Crystal record: Pd6NiAg2Sn3 (C2/m)

This crystal was modelled from Pd2NiSn (Fmmm) by replacing 66.7% of the Ni by Ag in an ordered pattern.

Method
The geometry is from PBEsol (VASP, 450 eV cutoff) under symmetry constraints. Values from the machine-learned potential SevenNet-l3i5 follow a separate relaxation.

Computing times, on virtual CPUs of a shared Intel Xeon server
Method | k-points | One run
PBEsol (VASP) | 7×7×5 | 3.1 min on 4 CPUs
r2SCAN (VASP) | 7×7×5 | 5.4 min on 8 CPUs
SevenNet-l3i5 | n/a | under 1 s on 1 CPU
One run is the wall time to compute the 12-atom cell from scratch, at fixed geometry with those k-points, plus any analysis of its bands, orbitals and charges, which differs between methods.

The properties listed below are for a state with no moment on Ni. The density of states is a broadened average over interpolated bands, and can be 20% or more from the value at the Fermi level itself. A review of the runs doubts the density of states, as the average over energy may be far from the value at the Fermi level itself, and can even change the other way.

Structure
The crystal is monoclinic, C2/m (No. 12), with a = 9.624 Å, b = 5.721 Å, c = 6.888 Å, β = 92.4°. Its sites are Ag 4i (0.667, 0, 0.159); Ni 2c (0, 0, 1/2); Pd 8j (0.416, 0.253, 0.173), 4f (1/4, 1/4, 1/2); Sn 4i (0.159, 0, 0.178), 2d (0, 1/2, 1/2).

Stability
At 0 K, SevenNet-l3i5 finds no imaginary vibration in a supercell of 48 atoms. Its PBEsol energy of mixing from Pd2NiSn and Pd2AgSn in the P4/mmm structure is +8 meV/atom.

Properties
Property | Method and value
Formation energy (eV/atom) | PBEsol gives −0.375, SevenNet-l3i5 gives −0.370
Volume per atom (Å³) | PBEsol gives 15.79, SevenNet-l3i5 gives 16.76
Bulk modulus (GPa) | SevenNet-l3i5 gives 136
Density of states within 0.4 eV of E_F (states/eV per atom) | PBEsol gives 0.43

It has no band gap in PBEsol, and the states at the Fermi level are mainly Pd d and Ni d.